Relaxed structures: Hf4Ta11NbC12

A second Nb atom was put on Ta sites at different distances from the first, in Nb-doped HfTa3C3. All runs used one cell of 28 atoms, in which the atoms and the lattice relaxed.

Hf4Ta11NbC12 (R3m), relaxed in r2SCAN:
{"group": "R3m", "cell": {"a": 6.322, "c": 30.788}, "sites": [["C", "3a", 0, 0, 0.0054], ["C", "3a", 0, 0, 0.4953], ["C", "3a", 0, 0, 0.5822], ["C", "9b", 0.0001, 0.5001, 0.5822], ["C", "9b", 0.002, 0.501, 0.0054], ["C", "9b", 0.1668, 0.3337, 0.8287], ["Hf", "3a", 0, 0, 0.2929], ["Hf", "9b", 0.0004, 0.5002, 0.2931], ["Nb", "3a", 0, 0, 0.7112], ["Ta", "3a", 0, 0, 0.1245], ["Ta", "3a", 0, 0, 0.8735], ["Ta", "9b", 0.0001, 0.5, 0.8736], ["Ta", "9b", 0.0004, 0.5002, 0.1249], ["Ta", "9b", 0.1668, 0.3337, 0.0439]]}

Hf4Ta11NbC12 (R3m), relaxed in PBEsol:
{"group": "R3m", "cell": {"a": 6.287, "c": 30.601}, "sites": [["C", "3a", 0, 0, 0.0054], ["C", "3a", 0, 0, 0.4956], ["C", "3a", 0, 0, 0.5821], ["C", "9b", 0.0001, 0.5001, 0.5821], ["C", "9b", 0.0015, 0.5008, 0.0054], ["C", "9b", 0.1668, 0.3336, 0.829], ["Hf", "3a", 0, 0, 0.2929], ["Hf", "9b", 0.0003, 0.5001, 0.293], ["Nb", "3a", 0, 0, 0.7109], ["Ta", "3a", 0, 0, 0.1246], ["Ta", "3a", 0, 0, 0.8734], ["Ta", "9b", 0.0001, 0.5, 0.8735], ["Ta", "9b", 0.0003, 0.5002, 0.1249], ["Ta", "9b", 0.1669, 0.3338, 0.0438]]}

Hf2Ta5NbC6 (Cm), close pair, relaxed in r2SCAN:
{"group": "Cm", "cell": {"a": 10.956, "b": 6.325, "c": 10.894, "beta": 109.57}, "sites": [["C", "2a", 0.0044, 0.5, 0.5165], ["C", "2a", 0.0054, 0, 0.516], ["C", "2a", 0.082, 0, 0.2461], ["C", "2a", 0.0823, 0.5, 0.2468], ["C", "2a", 0.4947, 0, 0.9865], ["C", "2a", 0.4956, 0.5, 0.986], ["C", "4b", 0.2459, 0.2484, 0.9864], ["C", "4b", 0.2556, 0.2484, 0.5157], ["C", "4b", 0.3322, 0.2502, 0.2467], ["Hf", "2a", 0.2927, 0, 0.3785], ["Hf", "2a", 0.2928, 0.5, 0.3792], ["Hf", "4b", 0.0431, 0.2502, 0.379], ["Nb", "2a", 0.1251, 0.5, 0.8753], ["Nb", "2a", 0.2113, 0.5, 0.6331], ["Ta", "2a", 0.1249, 0, 0.8737], ["Ta", "2a", 0.2106, 0, 0.6315], ["Ta", "2a", 0.3731, 0.5, 0.1204], ["Ta", "2a", 0.3737, 0, 0.1212], ["Ta", "4b", 0.1238, 0.2506, 0.1206], ["Ta", "4b", 0.3751, 0.2493, 0.8749], ["Ta", "4b", 0.46, 0.2503, 0.6312]]}

Hf2Ta5NbC6 (Cm), close pair, relaxed in PBEsol:
{"group": "Cm", "cell": {"a": 10.897, "b": 6.29, "c": 10.824, "beta": 109.57}, "sites": [["C", "2a", 0.0046, 0.5, 0.5168], ["C", "2a", 0.0053, 0, 0.5161], ["C", "2a", 0.0819, 0, 0.2459], ["C", "2a", 0.0822, 0.5, 0.2463], ["C", "2a", 0.4952, 0, 0.9872], ["C", "2a", 0.4959, 0.5, 0.9868], ["C", "4b", 0.2462, 0.2487, 0.9871], ["C", "4b", 0.2555, 0.2488, 0.516], ["C", "4b", 0.3321, 0.2502, 0.2463], ["Hf", "2a", 0.2927, 0, 0.3785], ["Hf", "2a", 0.2928, 0.5, 0.3791], ["Hf", "4b", 0.043, 0.2502, 0.379], ["Nb", "2a", 0.1254, 0.5, 0.8757], ["Nb", "2a", 0.2109, 0.5, 0.6324], ["Ta", "2a", 0.1251, 0, 0.8737], ["Ta", "2a", 0.2104, 0, 0.6312], ["Ta", "2a", 0.3732, 0.5, 0.1202], ["Ta", "2a", 0.3737, 0, 0.121], ["Ta", "4b", 0.1237, 0.2504, 0.1203], ["Ta", "4b", 0.3752, 0.2494, 0.8747], ["Ta", "4b", 0.4598, 0.2502, 0.6312]]}

Hf2Ta5NbC6 (R3m), middle pair, relaxed in r2SCAN:
{"group": "R3m", "cell": {"a": 6.325, "c": 30.797}, "sites": [["C", "3a", 0, 0, 0.0056], ["C", "3a", 0, 0, 0.4954], ["C", "3a", 0, 0, 0.5821], ["C", "9b", 0.0001, 0.5, 0.5822], ["C", "9b", 0.0014, 0.5007, 0.4955], ["C", "9b", 0.0017, 0.5009, 0.0052], ["Hf", "3a", 0, 0, 0.2929], ["Hf", "9b", 0.0004, 0.5002, 0.293], ["Nb", "3a", 0, 0, 0.1247], ["Nb", "3a", 0, 0, 0.7111], ["Ta", "3a", 0, 0, 0.8737], ["Ta", "9b", 0.0009, 0.5005, 0.8735], ["Ta", "9b", 0.1667, 0.3334, 0.4583], ["Ta", "9b", 0.1673, 0.3346, 0.0437]]}

Hf2Ta5NbC6 (R3m), middle pair, relaxed in PBEsol:
{"group": "R3m", "cell": {"a": 6.291, "c": 30.596}, "sites": [["C", "3a", 0, 0, 0.418], ["C", "3a", 0, 0, 0.5044], ["C", "3a", 0, 0, 0.9943], ["C", "9b", 0.1667, 0.3333, 0.7512], ["C", "9b", 0.1672, 0.3344, 0.8376], ["C", "9b", 0.1673, 0.3347, 0.328], ["Hf", "3a", 0, 0, 0.7071], ["Hf", "9b", 0.1668, 0.3337, 0.0403], ["Nb", "3a", 0, 0, 0.2892], ["Nb", "3a", 0, 0, 0.8752], ["Ta", "3a", 0, 0, 0.1264], ["Ta", "9b", 0.0001, 0.5, 0.8751], ["Ta", "9b", 0.0012, 0.5006, 0.2896], ["Ta", "9b", 0.167, 0.3339, 0.4599]]}

Hf2Ta5NbC6 (R3m), far pair, relaxed in r2SCAN:
{"group": "R3m", "cell": {"a": 6.326, "c": 30.794}, "sites": [["C", "3a", 0, 0, 0.4179], ["C", "3a", 0, 0, 0.5046], ["C", "3a", 0, 0, 0.9947], ["C", "9b", 0.0013, 0.5007, 0.4176], ["C", "9b", 0.0015, 0.5007, 0.5048], ["C", "9b", 0.1676, 0.3352, 0.3279], ["Hf", "3a", 0, 0, 0.707], ["Hf", "9b", 0.1668, 0.3336, 0.0404], ["Nb", "3a", 0, 0, 0.1266], ["Nb", "3a", 0, 0, 0.2888], ["Ta", "3a", 0, 0, 0.8756], ["Ta", "9b", 0.0003, 0.5002, 0.2895], ["Ta", "9b", 0.1668, 0.3337, 0.2083], ["Ta", "9b", 0.1674, 0.3347, 0.4596]]}

Hf2Ta5NbC6 (R3m), far pair, relaxed in PBEsol:
{"group": "R3m", "cell": {"a": 6.29, "c": 30.598}, "sites": [["C", "3a", 0, 0, 0.0053], ["C", "3a", 0, 0, 0.4957], ["C", "3a", 0, 0, 0.5819], ["C", "9b", 0.0015, 0.5007, 0.0054], ["C", "9b", 0.1672, 0.3343, 0.9155], ["C", "9b", 0.1673, 0.3345, 0.8288], ["Hf", "3a", 0, 0, 0.293], ["Hf", "9b", 0.0002, 0.5001, 0.2929], ["Nb", "3a", 0, 0, 0.7109], ["Nb", "3a", 0, 0, 0.8733], ["Ta", "3a", 0, 0, 0.1244], ["Ta", "9b", 0.0003, 0.5002, 0.125], ["Ta", "9b", 0.001, 0.5005, 0.8736], ["Ta", "9b", 0.1669, 0.3337, 0.0438]]}
